Crystal record: Ti3Cu2Ga (P4/mmm)

The starting structure is a calculated one from the Alexandria database (agm003435738).

Structure relaxed by r2SCAN in our DFT code. Also run on that structure: the hybrid HSE06 (our DFT code). Relaxed separately: PBEsol (our DFT code) and the machine-learned potential PET-MAD-S 1.6.

Computing times, on virtual CPUs of a shared AMD EPYC server
Method | k-points | One run
r2SCAN (our DFT code) | 13×13×4 | 51 s on 1 CPU
r2SCAN (VASP) | 13×13×4 | not given
PBEsol (our DFT code) | 13×13×4 | 32 s on 1 CPU
r2SCAN (our DFT code, second run) | 13×13×4 | 24 s on 1 CPU
HSE06 (our DFT code) | 12×12×4 | 38 s on 6 CPUs
HSE12s (our DFT code) | 12×12×4 | 59 s on 6 CPUs
PET-MAD-S 1.6 | n/a | under 1 s on 1 CPU
One run is the wall time to compute the 6-atom cell from scratch, at fixed geometry with those k-points, plus any analysis of its bands, orbitals and charges, which differs between methods.

HSE06 tends to make a metal's bands too wide and its moments too large, so a GGA is often nearer to measurement. The density of states is a broadened average over interpolated bands, and can be 20% or more from the value at the Fermi level itself.

Property | Method and value
Formation energy (eV/atom) | r2SCAN gives −0.217, PBEsol gives −0.231, PET-MAD-S 1.6 gives −0.201
Volume per atom (Å³) | r2SCAN gives 14.53, PBEsol gives 14.21, PET-MAD-S 1.6 gives 14.42
Bulk modulus (GPa) | PBEsol gives 138, PET-MAD-S 1.6 gives 120
Density of states at E_F (states/eV per atom) | r2SCAN gives 0.98, HSE06 gives 0.72, PBEsol gives 0.99
Shear modulus (GPa) | PBEsol gives 53, PET-MAD-S 1.6 gives 57
Debye temperature from elasticity (K) | PBEsol gives 389, PET-MAD-S 1.6 gives 405
Highest phonon at Γ (cm⁻¹) | PBEsol gives 262, PET-MAD-S 1.6 gives 266

It has no band gap in r2SCAN, and the states at the Fermi level are mainly Ti d. It has none in HSE06 or HSE12s either.

At 0 K, PBEsol finds no imaginary vibration at the zone centre.

The crystal is tetragonal (P4/mmm). Its primitive cell in fractional coordinates:
a, b, c = 2.81, 2.81, 11.046 Å; α, β, γ = 90°, 90°, 90°
Ti 0 0 0
Ti 0 0 0.3257
Ti 0 0 0.6743
Cu 0.5 0.5 0.1614
Cu 0.5 0.5 0.8386
Ga 0.5 0.5 0.5